Cubic SrCu4Ag from first principles

This crystal was derived from SrPd4Ag (F-43m) by replacing Pd by Cu.

The geometry is from r2SCAN (our DFT code, 500 eV cutoff) under symmetry constraints. Values from PBEsol (our DFT code) follow a separate relaxation.

Computing times, on virtual CPUs of a shared AMD EPYC server
Method | k-points | One run
r2SCAN (our DFT code) | 9×9×9 | 54 s on 1 CPU
PBEsol (our DFT code) | 9×9×9 | 25 s on 1 CPU
revTPSS (VASP) | 9×9×9 | not given
rMGGAC (VASP) | 9×9×9 | not given
HSE06 (our DFT code) | 7×7×7 | 46 s on 4 CPUs
One run is the wall time to compute the 6-atom cell from scratch, at fixed geometry with those k-points, plus any analysis of its bands, orbitals and charges, which differs between methods.

The plasma energy is the unscreened one, from the bands' slopes on the Fermi surface, which was sampled on a fine grid of its own, and not on the k-mesh. It is not the plasmon's energy, which is shifted by transitions between bands. Among metals that have been measured, Drude fits to optical data mostly come within 10% of such values for simple and noble metals. They are up to about 40% lower for transition metals and their compounds, and lower still for strongly correlated ones. The resistivity is only the part that phonons cause in a perfect, ordered crystal, by the Boltzmann equation with harmonic phonons and no thermal expansion. In tests, half of 74 compounds measured 1.1 to 2 times r2SCAN's value, or 1.2 to 2.1 times PBEsol's, in part from their defects. A quarter measured more, carbides often several times as much, and a few about a third less than was computed.

The crystal is cubic (F-43m). Its primitive cell in fractional coordinates:
a, b, c = 5.139, 5.139, 5.139 Å; α, β, γ = 60°, 60°, 60°
Sr 0 0 0
Cu 0.3768 0.8697 0.3768
Cu 0.3768 0.3768 0.8697
Cu 0.3768 0.3768 0.3768
Cu 0.8697 0.3768 0.3768
Ag 0.75 0.75 0.75

At 0 K, r2SCAN finds no imaginary vibration in a supercell of 48 atoms.

Method | Formation energy (eV/atom) | Volume per atom (Å³) | Resistivity from phonons at 300 K (mean over directions), in μΩ cm | Drude plasma energy (mean over directions), in eV
r2SCAN | 0.003 | 16.00 | 22.2 | 4.46
PBEsol | −0.009 | 15.53 | 19.8 | 4.43

It has no band gap in r2SCAN. It has none in HSE06 either. BLYP in the program Quantum ESPRESSO disagrees on the volume per atom, giving 17.66 Å³.